Relaxed structures from a DFT study of Ti on Al's site in AlN (P63mc)

They can include metastable forms, forms that only their symmetry keeps from distorting, and reference structures, such as a clean host or a free molecule. Many lattices were held, and may come from another functional.

A supercell with the defect (35 Al, 36 N and 1 Ti atoms, charge +1), relaxed in r2SCAN:
72
Lattice="9.3154 0 0 4.6577 8.0673 0 0 0 9.952" pbc="T T T"
Al 3.137 1.804 0.017
Al 6.179 1.804 0.017
Al 4.658 4.482 0.008
Al 7.737 4.504 0.017
Al 10.894 4.504 0.017
Al 6.216 7.138 0.017
Al 12.415 7.138 0.017
Al 9.316 7.171 0.011
N 3.103 1.791 1.907
N 6.208 1.791 1.907
N 9.313 1.791 1.903
N 4.655 4.48 1.903
N 7.76 4.479 1.907
N 10.866 4.479 1.907
N 6.208 7.169 1.907
N 9.313 7.169 1.906
N 12.418 7.169 1.907
Al 1.577 0.882 2.514
Al 4.657 0.892 2.503
Al 7.738 0.882 2.513
Al 3.109 3.587 2.502
Al 6.206 3.587 2.502
Al 9.315 3.614 2.513
Al 4.657 6.27 2.502
Al 7.766 6.276 2.503
Al 10.864 6.276 2.503
N 1.553 0.9 4.402
N 4.66 0.898 4.395
N 7.767 0.9 4.402
N 3.108 3.588 4.395
N 6.212 3.588 4.395
N 9.318 3.585 4.402
N 4.66 6.276 4.395
N 7.766 6.277 4.395
N 10.87 6.277 4.395
Al 3.111 1.797 4.982
Al 6.205 1.797 4.982
Al 9.316 1.793 4.99
Al 4.658 4.482 4.986
Al 7.757 4.485 4.983
Al 10.874 4.485 4.982
Al 6.21 7.164 4.983
Al 9.316 7.171 4.985
Al 12.421 7.164 4.983
N 3.106 1.793 6.882
N 6.205 1.793 6.882
N 9.313 1.79 6.909
N 4.655 4.48 6.885
N 7.757 4.482 6.882
N 10.869 4.481 6.882
N 6.208 7.165 6.882
N 9.313 7.169 6.884
N 12.418 7.165 6.882
Al 1.568 0.887 7.431
Al 7.747 0.887 7.431
Al 9.315 3.604 7.431
Al 4.658 0.894 7.466
Al 3.108 3.587 7.467
Al 6.207 3.587 7.467
Al 4.657 6.271 7.467
Al 7.765 6.276 7.466
Al 10.866 6.276 7.466
N 1.59 0.878 9.357
N 4.66 0.896 9.368
N 7.731 0.878 9.357
N 3.106 3.587 9.37
N 6.214 3.587 9.37
N 9.318 3.627 9.357
N 4.66 6.278 9.37
N 7.768 6.278 9.368
N 10.868 6.278 9.368
Ti 9.315 1.793 9.921

A supercell with the defect (95 Al, 96 N and 1 Ti atoms, charge +1), relaxed in r2SCAN:
192
Lattice="12.4205 0 0 6.2102 10.7565 0 0 0 14.928" pbc="T T T"
Al 3.145 1.804 0.015
Al 6.21 1.794 0.009
Al 9.275 1.804 0.015
Al 4.664 4.486 0.008
Al 7.757 4.486 0.008
Al 10.839 4.511 0.015
Al 14.003 4.51 0.015
Al 6.21 7.164 0.008
Al 9.315 7.17 0.008
Al 12.42 7.176 0.009
Al 15.526 7.17 0.008
Al 7.774 9.82 0.015
Al 17.068 9.819 0.015
Al 10.872 9.857 0.009
Al 13.968 9.857 0.009
N 3.106 1.793 1.905
N 6.21 1.793 1.906
N 9.314 1.793 1.905
N 12.42 1.792 1.897
N 4.657 4.481 1.905
N 7.763 4.481 1.905
N 10.867 4.482 1.904
N 13.974 4.482 1.905
N 6.21 7.171 1.905
N 9.314 7.17 1.905
N 12.42 7.17 1.906
N 15.526 7.17 1.906
N 7.762 9.858 1.904
N 10.867 9.86 1.906
N 13.973 9.86 1.906
N 17.078 9.858 1.905
Al 1.579 0.881 2.511
Al 4.664 0.894 2.502
Al 7.757 0.894 2.502
Al 10.841 0.881 2.511
Al 3.11 3.588 2.504
Al 6.21 3.586 2.499
Al 9.311 3.588 2.504
Al 12.42 3.616 2.511
Al 4.658 6.274 2.499
Al 7.762 6.274 2.499
Al 10.867 6.281 2.502
Al 13.974 6.281 2.502
Al 6.21 8.958 2.504
Al 9.321 8.96 2.502
Al 12.42 8.964 2.499
Al 15.52 8.96 2.502
N 1.551 0.898 4.395
N 4.657 0.897 4.396
N 7.764 0.897 4.396
N 10.87 0.898 4.395
N 3.105 3.585 4.397
N 6.211 3.586 4.395
N 9.317 3.585 4.397
N 12.421 3.583 4.395
N 4.658 6.275 4.395
N 7.763 6.275 4.395
N 10.869 6.274 4.396
N 13.973 6.274 4.396
N 6.211 8.965 4.397
N 9.315 8.965 4.396
N 12.421 8.964 4.395
N 15.527 8.965 4.396
Al 3.107 1.794 4.992
Al 6.21 1.794 4.988
Al 9.313 1.794 4.992
Al 12.42 1.793 4.996
Al 4.659 4.483 4.987
Al 7.761 4.483 4.987
Al 10.866 4.483 4.992
Al 13.975 4.483 4.992
Al 6.21 7.169 4.987
Al 9.314 7.17 4.988
Al 12.42 7.172 4.988
Al 15.527 7.17 4.988
Al 7.763 9.857 4.992
Al 10.869 9.86 4.988
Al 13.972 9.86 4.988
Al 17.078 9.857 4.992
N 3.103 1.791 6.888
N 6.21 1.793 6.884
N 9.317 1.792 6.888
N 12.42 1.792 6.891
N 4.657 4.481 6.884
N 7.763 4.481 6.884
N 10.869 4.48 6.888
N 13.971 4.48 6.888
N 6.21 7.171 6.884
N 9.315 7.17 6.884
N 12.42 7.171 6.884
N 15.525 7.17 6.884
N 7.762 9.862 6.888
N 10.868 9.86 6.884
N 13.972 9.86 6.884
N 17.078 9.861 6.888
Al 1.553 0.896 7.48
Al 4.659 0.895 7.473
Al 7.761 0.895 7.473
Al 10.867 0.896 7.48
Al 3.107 3.586 7.473
Al 6.21 3.586 7.473
Al 9.314 3.586 7.474
Al 12.42 3.586 7.48
Al 4.658 6.275 7.473
Al 7.763 6.275 7.473
Al 10.868 6.276 7.473
Al 13.973 6.276 7.473
Al 6.21 8.962 7.474
Al 9.317 8.963 7.473
Al 12.42 8.964 7.473
Al 15.524 8.963 7.473
N 1.552 0.897 9.384
N 4.659 0.896 9.371
N 7.762 0.896 9.371
N 10.869 0.897 9.384
N 3.107 3.587 9.372
N 6.211 3.586 9.371
N 9.315 3.587 9.373
N 12.421 3.585 9.384
N 4.658 6.275 9.371
N 7.763 6.275 9.371
N 10.869 6.276 9.371
N 13.973 6.276 9.371
N 6.211 8.963 9.373
N 9.317 8.964 9.372
N 12.421 8.964 9.371
N 15.525 8.964 9.372
Al 3.112 1.795 9.954
Al 6.21 1.794 9.957
Al 9.309 1.795 9.954
Al 12.42 1.793 9.961
Al 4.66 4.483 9.958
Al 7.761 4.483 9.958
Al 10.863 4.486 9.954
Al 13.978 4.486 9.954
Al 6.21 7.168 9.958
Al 9.315 7.171 9.957
Al 12.42 7.172 9.957
Al 15.526 7.171 9.957
Al 7.764 9.853 9.954
Al 10.869 9.859 9.957
Al 13.972 9.859 9.957
Al 17.077 9.853 9.954
N 3.11 1.795 11.858
N 6.21 1.794 11.857
N 9.31 1.795 11.858
N 12.42 1.792 11.888
N 4.658 4.482 11.859
N 7.762 4.482 11.859
N 10.863 4.485 11.858
N 13.977 4.485 11.858
N 6.21 7.17 11.859
N 9.314 7.17 11.857
N 12.42 7.171 11.858
N 15.526 7.17 11.857
N 7.763 9.854 11.858
N 10.868 9.86 11.858
N 13.972 9.86 11.858
N 17.077 9.854 11.858
Al 1.571 0.886 12.405
Al 4.664 0.894 12.442
Al 7.756 0.894 12.442
Al 10.849 0.886 12.404
Al 3.111 3.589 12.441
Al 6.21 3.586 12.444
Al 9.31 3.589 12.441
Al 12.421 3.606 12.405
Al 4.658 6.275 12.444
Al 7.763 6.275 12.444
Al 10.867 6.281 12.442
Al 13.974 6.281 12.442
Al 6.21 8.958 12.441
Al 9.32 8.959 12.442
Al 12.42 8.964 12.444
Al 15.52 8.959 12.442
N 1.591 0.876 14.333
N 4.664 0.894 14.343
N 7.756 0.894 14.343
N 10.83 0.875 14.333
N 3.106 3.586 14.345
N 6.211 3.585 14.345
N 9.316 3.586 14.345
N 12.422 3.628 14.333
N 4.657 6.276 14.345
N 7.764 6.276 14.345
N 10.867 6.282 14.343
N 13.974 6.282 14.343
N 6.211 8.964 14.345
N 9.321 8.96 14.343
N 12.421 8.964 14.345
N 15.52 8.96 14.343
Ti 12.42 1.792 14.891

A supercell with the defect (35 Al, 36 N and 1 Ti atoms, charge +1), relaxed in HSE06 with r2SCAN's correction to the forces for the k-mesh:
72
Lattice="9.3133 0 0 4.6567 8.0656 0 0 0 9.9491" pbc="T T T"
Al 3.136 1.804 0.017
Al 6.178 1.804 0.017
Al 4.657 4.481 0.008
Al 7.736 4.502 0.017
Al 10.891 4.502 0.017
Al 6.215 7.137 0.017
Al 12.412 7.137 0.017
Al 9.314 7.17 0.011
N 3.102 1.79 1.906
N 6.206 1.79 1.906
N 9.311 1.79 1.896
N 4.654 4.479 1.903
N 7.758 4.479 1.906
N 10.863 4.479 1.906
N 6.206 7.167 1.906
N 9.311 7.167 1.906
N 12.415 7.167 1.906
Al 1.577 0.882 2.512
Al 4.656 0.892 2.502
Al 7.736 0.882 2.512
Al 3.108 3.587 2.501
Al 6.205 3.587 2.501
Al 9.313 3.613 2.512
Al 4.656 6.268 2.502
Al 7.764 6.275 2.502
Al 10.862 6.275 2.502
N 1.552 0.9 4.4
N 4.659 0.898 4.394
N 7.766 0.9 4.4
N 3.108 3.587 4.394
N 6.211 3.587 4.394
N 9.316 3.584 4.4
N 4.659 6.275 4.394
N 7.764 6.276 4.394
N 10.868 6.276 4.394
Al 3.11 1.796 4.981
Al 6.204 1.796 4.981
Al 9.314 1.793 4.987
Al 4.657 4.481 4.984
Al 7.755 4.484 4.981
Al 10.872 4.484 4.981
Al 6.208 7.163 4.981
Al 9.314 7.17 4.984
Al 12.419 7.163 4.981
N 3.105 1.792 6.88
N 6.204 1.792 6.88
N 9.311 1.79 6.905
N 4.654 4.479 6.883
N 7.756 4.48 6.88
N 10.866 4.48 6.88
N 6.206 7.164 6.88
N 9.311 7.167 6.882
N 12.415 7.164 6.88
Al 1.567 0.887 7.429
Al 7.746 0.887 7.429
Al 9.313 3.602 7.429
Al 4.656 0.894 7.464
Al 3.107 3.586 7.465
Al 6.206 3.586 7.465
Al 4.656 6.27 7.465
Al 7.763 6.274 7.464
Al 10.863 6.274 7.464
N 1.582 0.883 9.358
N 4.659 0.896 9.365
N 7.737 0.883 9.358
N 3.106 3.586 9.368
N 6.213 3.586 9.368
N 9.316 3.618 9.358
N 4.659 6.277 9.368
N 7.766 6.277 9.365
N 10.866 6.277 9.365
Ti 9.313 1.792 9.921

A supercell with the defect (35 Al, 36 N and 1 Ti atoms, charge +1), relaxed in PBEsol with r2SCAN's correction to the forces for the k-mesh:
72
Lattice="9.3391 0 0 4.6695 8.0879 0 0 0 9.9644" pbc="T T T"
Al 3.143 1.81 0.016
Al 6.196 1.809 0.016
Al 4.67 4.494 0.007
Al 7.758 4.514 0.016
Al 10.921 4.513 0.016
Al 6.231 7.158 0.016
Al 9.339 7.19 0.01
Al 12.448 7.158 0.016
N 3.11 1.795 1.91
N 6.223 1.795 1.91
N 9.336 1.795 1.896
N 4.667 4.491 1.907
N 7.779 4.491 1.91
N 10.893 4.491 1.91
N 6.223 7.186 1.91
N 9.336 7.187 1.91
N 12.45 7.186 1.91
Al 1.58 0.885 2.513
Al 4.669 0.895 2.505
Al 7.758 0.884 2.513
Al 3.117 3.597 2.505
Al 6.222 3.597 2.505
Al 9.339 3.622 2.513
Al 4.669 6.286 2.505
Al 7.785 6.292 2.505
Al 10.892 6.292 2.505
N 1.556 0.903 4.407
N 4.672 0.901 4.402
N 7.788 0.903 4.407
N 3.117 3.598 4.402
N 6.228 3.597 4.402
N 9.342 3.594 4.407
N 4.672 6.292 4.402
N 7.786 6.293 4.402
N 10.898 6.293 4.402
Al 3.118 1.801 4.988
Al 6.221 1.801 4.988
Al 9.339 1.798 4.995
Al 4.67 4.494 4.991
Al 7.777 4.496 4.988
Al 10.902 4.496 4.988
Al 6.226 7.183 4.988
Al 9.339 7.19 4.991
Al 12.453 7.183 4.988
N 3.113 1.797 6.892
N 6.22 1.797 6.892
N 9.336 1.795 6.917
N 4.667 4.491 6.894
N 7.777 4.492 6.892
N 10.896 4.492 6.892
N 6.223 7.183 6.892
N 9.336 7.187 6.893
N 12.449 7.183 6.892
Al 1.57 0.89 7.442
Al 7.768 0.89 7.442
Al 9.339 3.611 7.442
Al 4.669 0.896 7.475
Al 3.115 3.596 7.475
Al 6.223 3.596 7.476
Al 4.669 6.287 7.476
Al 7.784 6.292 7.475
Al 10.893 6.291 7.475
N 1.587 0.886 9.373
N 4.672 0.898 9.38
N 7.757 0.885 9.374
N 3.115 3.597 9.382
N 6.23 3.596 9.382
N 9.342 3.629 9.374
N 4.672 6.294 9.382
N 7.788 6.295 9.38
N 10.896 6.294 9.38
Ti 9.339 1.797 9.934
